Relaxed structures: Hf3ZrSSe7

Sheets with different numbers of layers were taken from layered Hf3ZrSSe7, stacked as in the bulk. Each sheet stands free in vacuum, and its atoms and in-plane lattice relaxed.

A sheet of Hf3ZrSSe7 (Cm), 1 layer, relaxed in PBE+D3(BJ) (VASP):
12
Lattice="7.4524 -0.0001 0 -3.7261 6.454 0 0 0 16.2037" pbc="T T F"
Se 1.88 1.085 6.506
Se 5.573 1.085 6.506
Se 3.726 4.283 6.506
S 0 4.303 6.718
Zr 0 0 8.104
Hf -1.85 3.234 8.091
Hf 1.85 3.234 8.091
Hf 0 6.439 8.091
Se 0 2.159 9.694
Se 3.726 2.151 9.679
Se -1.857 5.375 9.694
Se 1.857 5.375 9.694

A sheet of Hf3ZrSSe7 (Cm), 2 layers, relaxed in PBE+D3(BJ) (VASP):
24
Lattice="7.4376 -0.0001 0 -3.7187 6.4412 0 0 0 22.2479" pbc="T T F"
Se 1.875 1.083 6.49
Se 5.564 1.087 6.497
Se 3.723 4.275 6.497
S -0.004 4.292 6.709
Hf -1.847 3.228 8.093
Hf 1.848 3.226 8.077
Hf -0.001 6.428 8.077
Zr 3.717 6.44 8.101
Se 3.713 2.144 9.672
Se 0.006 2.153 9.689
Se -1.851 5.369 9.689
Se 1.853 5.364 9.679
Se 5.578 1.055 12.562
Se 0.016 4.303 12.561
Se 3.703 4.303 12.562
S 1.859 1.073 12.757
Hf 0.016 0.009 14.144
Hf 3.703 0.009 14.145
Hf 1.859 3.202 14.145
Zr 5.577 3.22 14.151
Se 3.711 2.143 15.75
Se 1.859 5.367 15.729
Se 0.007 2.143 15.75
Se -1.859 5.376 15.75
